Relaxed structures: NiCuTe

Biaxial strain was applied to NiCuTe in the (001) plane. Positive strain is tensile. Indices refer to the conventional cell of the ordered crystal (F-43m). The atoms and the rest of the lattice relaxed, so that the only stress is the imposed one.

NiCuTe (F-43m), relaxed in optB86b-vdW (VASP):
{"group": "F-43m", "cell": {"a": 5.849}, "sites": [["Cu", "4a", 0, 0, 0], ["Ni", "4d", 0.25, 0.25, 0.75], ["Te", "4b", 0, 0, 0.5]]}

NiCuTe (F-43m), relaxed in rMS-RPBEl (VASP):
{"group": "F-43m", "cell": {"a": 5.809}, "sites": [["Cu", "4a", 0, 0, 0], ["Ni", "4d", 0.25, 0.25, 0.75], ["Te", "4b", 0, 0, 0.5]]}

NiCuTe (F-43m), relaxed in r2SCAN+SOC (our DFT code):
{"group": "F-43m", "cell": {"a": 5.826}, "sites": [["Cu", "4a", 0, 0, 0], ["Ni", "4c", 0.25, 0.25, 0.25], ["Te", "4b", 0, 0, 0.5]]}

NiCuTe (F-43m), relaxed in HISS+SOC (our DFT code):
{"group": "F-43m", "cell": {"a": 5.803}, "sites": [["Cu", "4a", 0, 0, 0], ["Ni", "4d", 0.25, 0.25, 0.75], ["Te", "4b", 0, 0, 0.5]]}

NiCuTe (F-43m), relaxed in LDA (CP2K):
{"group": "F-43m", "cell": {"a": 5.764}, "sites": [["Cu", "4a", 0, 0, 0], ["Ni", "4c", 0.25, 0.25, 0.25], ["Te", "4b", 0, 0, 0.5]]}

NiCuTe (F-43m), -1% biaxial strain in the (001) plane, relaxed in r2SCAN (our DFT code):
{"group": "I-4m2", "cell": {"a": 4.078, "c": 5.914}, "sites": [["Cu", "2a", 0, 0, 0], ["Ni", "2d", 0, 0.5, 0.75], ["Te", "2b", 0, 0, 0.5]]}

NiCuTe (F-43m), -1% biaxial strain in the (001) plane, relaxed in PBEsol (our DFT code):
{"group": "I-4m2", "cell": {"a": 4.049, "c": 5.872}, "sites": [["Cu", "2a", 0, 0, 0], ["Ni", "2d", 0, 0.5, 0.75], ["Te", "2b", 0, 0, 0.5]]}

NiCuTe (F-43m), -1% biaxial strain in the (001) plane, relaxed in optB86b-vdW (VASP):
{"group": "I-4m2", "cell": {"a": 4.095, "c": 5.937}, "sites": [["Cu", "2a", 0, 0, 0], ["Ni", "2d", 0, 0.5, 0.75], ["Te", "2b", 0, 0, 0.5]]}

NiCuTe (F-43m), -1% biaxial strain in the (001) plane, relaxed in rMS-RPBEl (VASP):
{"group": "I-4m2", "cell": {"a": 4.066, "c": 5.894}, "sites": [["Cu", "2a", 0, 0, 0], ["Ni", "2d", 0, 0.5, 0.75], ["Te", "2b", 0, 0, 0.5]]}

NiCuTe (F-43m), -1% biaxial strain in the (001) plane, relaxed in r2SCAN+SOC (our DFT code):
{"group": "I-4m2", "cell": {"a": 4.078, "c": 5.918}, "sites": [["Cu", "2a", 0, 0, 0], ["Ni", "2d", 0, 0.5, 0.75], ["Te", "2b", 0, 0, 0.5]]}

NiCuTe (F-43m), -1% biaxial strain in the (001) plane, relaxed in HSE06 (our DFT code):
{"group": "I-4m2", "cell": {"a": 4.077, "c": 5.919}, "sites": [["Cu", "2a", 0, 0, 0], ["Ni", "2d", 0, 0.5, 0.75], ["Te", "2b", 0, 0, 0.5]]}

NiCuTe (F-43m), -1% biaxial strain in the (001) plane, relaxed in HISS+SOC (our DFT code):
{"group": "I-4m2", "cell": {"a": 4.063, "c": 5.897}, "sites": [["Cu", "2a", 0, 0, 0], ["Ni", "2d", 0, 0.5, 0.75], ["Te", "2b", 0, 0, 0.5]]}

NiCuTe (F-43m), -1% biaxial strain in the (001) plane, relaxed in LDA (CP2K):
{"group": "I-4m2", "cell": {"a": 4.035, "c": 5.852}, "sites": [["Cu", "2a", 0, 0, 0], ["Ni", "2d", 0, 0.5, 0.75], ["Te", "2b", 0, 0, 0.5]]}

NiCuTe (F-43m), -2% biaxial strain in the (001) plane, relaxed in r2SCAN (our DFT code):
{"group": "I-4m2", "cell": {"a": 4.037, "c": 6.016}, "sites": [["Cu", "2a", 0, 0, 0], ["Ni", "2d", 0, 0.5, 0.75], ["Te", "2b", 0, 0, 0.5]]}

NiCuTe (F-43m), -2% biaxial strain in the (001) plane, relaxed in PBEsol (our DFT code):
{"group": "I-4m2", "cell": {"a": 4.008, "c": 5.973}, "sites": [["Cu", "2a", 0, 0, 0], ["Ni", "2d", 0, 0.5, 0.75], ["Te", "2b", 0, 0, 0.5]]}

NiCuTe (F-43m), -2% biaxial strain in the (001) plane, relaxed in optB86b-vdW (VASP):
{"group": "I-4m2", "cell": {"a": 4.053, "c": 6.038}, "sites": [["Cu", "2a", 0, 0, 0], ["Ni", "2d", 0, 0.5, 0.75], ["Te", "2b", 0, 0, 0.5]]}

NiCuTe (F-43m), -2% biaxial strain in the (001) plane, relaxed in rMS-RPBEl (VASP):
{"group": "I-4m2", "cell": {"a": 4.025, "c": 5.993}, "sites": [["Cu", "2a", 0, 0, 0], ["Ni", "2d", 0, 0.5, 0.75], ["Te", "2b", 0, 0, 0.5]]}

NiCuTe (F-43m), -2% biaxial strain in the (001) plane, relaxed in r2SCAN+SOC (our DFT code):
{"group": "I-4m2", "cell": {"a": 4.037, "c": 6.02}, "sites": [["Cu", "2a", 0, 0, 0], ["Ni", "2d", 0, 0.5, 0.75], ["Te", "2b", 0, 0, 0.5]]}

NiCuTe (F-43m), -2% biaxial strain in the (001) plane, relaxed in HSE06 (our DFT code):
{"group": "I-4m2", "cell": {"a": 4.036, "c": 6.014}, "sites": [["Cu", "2a", 0, 0, 0], ["Ni", "2d", 0, 0.5, 0.75], ["Te", "2b", 0, 0, 0.5]]}

NiCuTe (F-43m), -2% biaxial strain in the (001) plane, relaxed in HISS+SOC (our DFT code):
{"group": "I-4m2", "cell": {"a": 4.022, "c": 5.993}, "sites": [["Cu", "2a", 0, 0, 0], ["Ni", "2d", 0, 0.5, 0.75], ["Te", "2b", 0, 0, 0.5]]}

NiCuTe (F-43m), -2% biaxial strain in the (001) plane, relaxed in LDA (CP2K):
{"group": "I-4m2", "cell": {"a": 3.994, "c": 5.951}, "sites": [["Cu", "2a", 0, 0, 0], ["Ni", "2d", 0, 0.5, 0.75], ["Te", "2b", 0, 0, 0.5]]}

NiCuTe (F-43m), -3% biaxial strain in the (001) plane, relaxed in r2SCAN (our DFT code):
{"group": "I-4m2", "cell": {"a": 3.996, "c": 6.127}, "sites": [["Cu", "2a", 0, 0, 0], ["Ni", "2d", 0, 0.5, 0.75], ["Te", "2b", 0, 0, 0.5]]}

NiCuTe (F-43m), -3% biaxial strain in the (001) plane, relaxed in PBEsol (our DFT code):
{"group": "I-4m2", "cell": {"a": 3.967, "c": 6.083}, "sites": [["Cu", "2a", 0, 0, 0], ["Ni", "2d", 0, 0.5, 0.75], ["Te", "2b", 0, 0, 0.5]]}

NiCuTe (F-43m), -3% biaxial strain in the (001) plane, relaxed in optB86b-vdW (VASP):
{"group": "I-4m2", "cell": {"a": 4.012, "c": 6.147}, "sites": [["Cu", "2a", 0, 0, 0], ["Ni", "2d", 0, 0.5, 0.75], ["Te", "2b", 0, 0, 0.5]]}

NiCuTe (F-43m), -3% biaxial strain in the (001) plane, relaxed in rMS-RPBEl (VASP):
{"group": "I-4m2", "cell": {"a": 3.984, "c": 6.1}, "sites": [["Cu", "2a", 0, 0, 0], ["Ni", "2d", 0, 0.5, 0.75], ["Te", "2b", 0, 0, 0.5]]}

NiCuTe (F-43m), -3% biaxial strain in the (001) plane, relaxed in r2SCAN+SOC (our DFT code):
{"group": "I-4m2", "cell": {"a": 3.996, "c": 6.128}, "sites": [["Cu", "2a", 0, 0, 0], ["Ni", "2d", 0, 0.5, 0.75], ["Te", "2b", 0, 0, 0.5]]}

NiCuTe (F-43m), -3% biaxial strain in the (001) plane, relaxed in HSE06 (our DFT code):
{"group": "I-4m2", "cell": {"a": 3.994, "c": 6.111}, "sites": [["Cu", "2a", 0, 0, 0], ["Ni", "2d", 0, 0.5, 0.75], ["Te", "2b", 0, 0, 0.5]]}

NiCuTe (F-43m), -3% biaxial strain in the (001) plane, relaxed in HISS+SOC (our DFT code):
{"group": "I-4m2", "cell": {"a": 3.98, "c": 6.093}, "sites": [["Cu", "2a", 0, 0, 0], ["Ni", "2d", 0, 0.5, 0.75], ["Te", "2b", 0, 0, 0.5]]}

NiCuTe (F-43m), -3% biaxial strain in the (001) plane, relaxed in LDA (CP2K):
{"group": "I-4m2", "cell": {"a": 3.953, "c": 6.057}, "sites": [["Cu", "2a", 0, 0, 0], ["Ni", "2d", 0, 0.5, 0.75], ["Te", "2b", 0, 0, 0.5]]}

NiCuTe (F-43m), -3% biaxial strain in the (001) plane, other dimensions held, relaxed in r2SCAN (our DFT code):
{"group": "I-4m2", "cell": {"a": 3.996, "c": 5.825}, "sites": [["Cu", "2a", 0, 0, 0], ["Ni", "2d", 0, 0.5, 0.75], ["Te", "2b", 0, 0, 0.5]]}

NiCuTe (F-43m), -3% biaxial strain in the (001) plane, other dimensions held, relaxed in PBEsol (our DFT code):
{"group": "I-4m2", "cell": {"a": 3.967, "c": 5.784}, "sites": [["Cu", "2a", 0, 0, 0], ["Ni", "2d", 0, 0.5, 0.75], ["Te", "2b", 0, 0, 0.5]]}

NiCuTe (F-43m), -3% biaxial strain in the (001) plane, other dimensions held, relaxed in optB86b-vdW (VASP):
{"group": "I-4m2", "cell": {"a": 4.012, "c": 5.849}, "sites": [["Cu", "2a", 0, 0, 0], ["Ni", "2d", 0, 0.5, 0.75], ["Te", "2b", 0, 0, 0.5]]}

NiCuTe (F-43m), -3% biaxial strain in the (001) plane, other dimensions held, relaxed in rMS-RPBEl (VASP):
{"group": "I-4m2", "cell": {"a": 3.984, "c": 5.809}, "sites": [["Cu", "2a", 0, 0, 0], ["Ni", "2d", 0, 0.5, 0.75], ["Te", "2b", 0, 0, 0.5]]}

NiCuTe (F-43m), -3% biaxial strain in the (001) plane, other dimensions held, relaxed in r2SCAN+SOC (our DFT code):
{"group": "I-4m2", "cell": {"a": 3.996, "c": 5.826}, "sites": [["Cu", "2a", 0, 0, 0], ["Ni", "2d", 0, 0.5, 0.75], ["Te", "2b", 0, 0, 0.5]]}

NiCuTe (F-43m), -3% biaxial strain in the (001) plane, other dimensions held, relaxed in HSE06 (our DFT code):
{"group": "I-4m2", "cell": {"a": 3.994, "c": 5.824}, "sites": [["Cu", "2a", 0, 0, 0], ["Ni", "2d", 0, 0.5, 0.75], ["Te", "2b", 0, 0, 0.5]]}

NiCuTe (F-43m), -3% biaxial strain in the (001) plane, other dimensions held, relaxed in HISS+SOC (our DFT code):
{"group": "I-4m2", "cell": {"a": 3.98, "c": 5.803}, "sites": [["Cu", "2a", 0, 0, 0], ["Ni", "2d", 0, 0.5, 0.75], ["Te", "2b", 0, 0, 0.5]]}

NiCuTe (F-43m), -3% biaxial strain in the (001) plane, other dimensions held, relaxed in LDA (CP2K):
{"group": "I-4m2", "cell": {"a": 3.953, "c": 5.764}, "sites": [["Cu", "2a", 0, 0, 0], ["Ni", "2d", 0, 0.5, 0.75], ["Te", "2b", 0, 0, 0.5]]}
